Relaxed structures: CsAgTe

In CsAgTe, every Cs atom was replaced by Li, K or Rb. Each began in the structure of CsAgTe, and the atoms and the lattice relaxed within its symmetry.

CsAgTe (P-6m2), relaxed in LDA (GPAW):
{"group": "P-6m2", "cell": {"a": 4.678, "c": 5.409}, "sites": [["Ag", "1b", 0, 0, 0.5], ["Cs", "1e", "2/3", "1/3", 0], ["Te", "1d", "1/3", "2/3", 0.5]]}

CsAgTe (P-6m2), relaxed in vdW-DF3-opt2 (Quantum ESPRESSO):
{"group": "P-6m2", "cell": {"a": 4.827, "c": 5.481}, "sites": [["Ag", "1b", 0, 0, 0.5], ["Cs", "1e", "2/3", "1/3", 0], ["Te", "1d", "1/3", "2/3", 0.5]]}

CsAgTe (P-6m2), relaxed in r2SCAN+SOC (VASP):
{"group": "P-6m2", "cell": {"a": 4.831, "c": 5.618}, "sites": [["Ag", "1b", 0, 0, 0.5], ["Cs", "1e", "2/3", "1/3", 0], ["Te", "1d", "1/3", "2/3", 0.5]]}

CsAgTe (P-6m2), relaxed in r2SCANh (VASP):
{"group": "P-6m2", "cell": {"a": 4.826, "c": 5.614}, "sites": [["Ag", "1b", 0, 0, 0.5], ["Cs", "1e", "2/3", "1/3", 0], ["Te", "1d", "1/3", "2/3", 0.5]]}

CsAgTe (P-6m2), relaxed in HSE06 (VASP):
{"group": "P-6m2", "cell": {"a": 4.843, "c": 5.647}, "sites": [["Ag", "1b", 0, 0, 0.5], ["Cs", "1e", "2/3", "1/3", 0], ["Te", "1d", "1/3", "2/3", 0.5]]}

LiAgTe (P-6m2), unstable to distortion according to a learned potential, relaxed in PBEsol (Quantum ESPRESSO):
{"group": "P-6m2", "cell": {"a": 4.612, "c": 4.096}, "sites": [["Ag", "1b", 0, 0, 0.5], ["Li", "1e", "2/3", "1/3", 0], ["Te", "1d", "1/3", "2/3", 0.5]]}

LiAgTe (P-6m2), unstable to distortion according to a learned potential, relaxed in LDA (GPAW):
{"group": "P-6m2", "cell": {"a": 4.531, "c": 4.028}, "sites": [["Ag", "1b", 0, 0, 0.5], ["Li", "1e", "2/3", "1/3", 0], ["Te", "1d", "1/3", "2/3", 0.5]]}

LiAgTe (P-6m2), unstable to distortion according to a learned potential, relaxed in vdW-DF3-opt2 (Quantum ESPRESSO):
{"group": "P-6m2", "cell": {"a": 4.661, "c": 4.113}, "sites": [["Ag", "1b", 0, 0, 0.5], ["Li", "1e", "2/3", "1/3", 0], ["Te", "1d", "1/3", "2/3", 0.5]]}

LiAgTe (P-6m2), unstable to distortion according to a learned potential, relaxed in r2SCAN+SOC (VASP):
{"group": "P-6m2", "cell": {"a": 4.648, "c": 4.186}, "sites": [["Ag", "1b", 0, 0, 0.5], ["Li", "1e", "2/3", "1/3", 0], ["Te", "1d", "1/3", "2/3", 0.5]]}

LiAgTe (P-6m2), unstable to distortion according to a learned potential, relaxed in HSE06 (VASP):
{"group": "P-6m2", "cell": {"a": 4.652, "c": 4.181}, "sites": [["Ag", "1b", 0, 0, 0.5], ["Li", "1e", "2/3", "1/3", 0], ["Te", "1d", "1/3", "2/3", 0.5]]}

KAgTe (P-6m2), relaxed in LDA (GPAW):
{"group": "P-6m2", "cell": {"a": 4.629, "c": 4.768}, "sites": [["Ag", "1b", 0, 0, 0.5], ["K", "1e", "2/3", "1/3", 0], ["Te", "1d", "1/3", "2/3", 0.5]]}

KAgTe (P-6m2), relaxed in vdW-DF3-opt2 (Quantum ESPRESSO):
{"group": "P-6m2", "cell": {"a": 4.772, "c": 4.837}, "sites": [["Ag", "1b", 0, 0, 0.5], ["K", "1e", "2/3", "1/3", 0], ["Te", "1d", "1/3", "2/3", 0.5]]}

KAgTe (P-6m2), relaxed in r2SCAN+SOC (VASP):
{"group": "P-6m2", "cell": {"a": 4.767, "c": 4.946}, "sites": [["Ag", "1b", 0, 0, 0.5], ["K", "1e", "2/3", "1/3", 0], ["Te", "1d", "1/3", "2/3", 0.5]]}

KAgTe (P-6m2), relaxed in HSE06 (VASP):
{"group": "P-6m2", "cell": {"a": 4.78, "c": 5.023}, "sites": [["Ag", "1b", 0, 0, 0.5], ["K", "1e", "2/3", "1/3", 0], ["Te", "1d", "1/3", "2/3", 0.5]]}

RbAgTe (P-6m2), relaxed in LDA (GPAW):
{"group": "P-6m2", "cell": {"a": 4.654, "c": 5.055}, "sites": [["Ag", "1b", 0, 0, 0.5], ["Rb", "1e", "2/3", "1/3", 0], ["Te", "1d", "1/3", "2/3", 0.5]]}

RbAgTe (P-6m2), relaxed in vdW-DF3-opt2 (Quantum ESPRESSO):
{"group": "P-6m2", "cell": {"a": 4.801, "c": 5.122}, "sites": [["Ag", "1b", 0, 0, 0.5], ["Rb", "1e", "2/3", "1/3", 0], ["Te", "1d", "1/3", "2/3", 0.5]]}

RbAgTe (P-6m2), relaxed in r2SCAN+SOC (VASP):
{"group": "P-6m2", "cell": {"a": 4.799, "c": 5.238}, "sites": [["Ag", "1b", 0, 0, 0.5], ["Rb", "1e", "2/3", "1/3", 0], ["Te", "1d", "1/3", "2/3", 0.5]]}

RbAgTe (P-6m2), relaxed in r2SCANh (VASP):
{"group": "P-6m2", "cell": {"a": 4.794, "c": 5.232}, "sites": [["Ag", "1b", 0, 0, 0.5], ["Rb", "1e", "2/3", "1/3", 0], ["Te", "1d", "1/3", "2/3", 0.5]]}

RbAgTe (P-6m2), relaxed in HSE06 (VASP):
{"group": "P-6m2", "cell": {"a": 4.811, "c": 5.298}, "sites": [["Ag", "1b", 0, 0, 0.5], ["Rb", "1e", "2/3", "1/3", 0], ["Te", "1d", "1/3", "2/3", 0.5]]}

RbAgTe (P-6m2), held on the lattice of CsAgTe, relaxed in LDA (GPAW):
{"group": "P-6m2", "cell": {"a": 4.678, "c": 5.409}, "sites": [["Ag", "1b", 0, 0, 0.5], ["Rb", "1e", "2/3", "1/3", 0], ["Te", "1d", "1/3", "2/3", 0.5]]}

RbAgTe (P-6m2), held on the lattice of CsAgTe, relaxed in vdW-DF3-opt2 (Quantum ESPRESSO):
{"group": "P-6m2", "cell": {"a": 4.827, "c": 5.481}, "sites": [["Ag", "1b", 0, 0, 0.5], ["Rb", "1e", "2/3", "1/3", 0], ["Te", "1d", "1/3", "2/3", 0.5]]}

RbAgTe (P-6m2), held on the lattice of CsAgTe, relaxed in r2SCAN+SOC (VASP):
{"group": "P-6m2", "cell": {"a": 4.83, "c": 5.618}, "sites": [["Ag", "1b", 0, 0, 0.5], ["Rb", "1e", "2/3", "1/3", 0], ["Te", "1d", "1/3", "2/3", 0.5]]}

RbAgTe (P-6m2), held on the lattice of CsAgTe, relaxed in HSE06 (VASP):
{"group": "P-6m2", "cell": {"a": 4.843, "c": 5.647}, "sites": [["Ag", "1b", 0, 0, 0.5], ["Rb", "1e", "2/3", "1/3", 0], ["Te", "1d", "1/3", "2/3", 0.5]]}
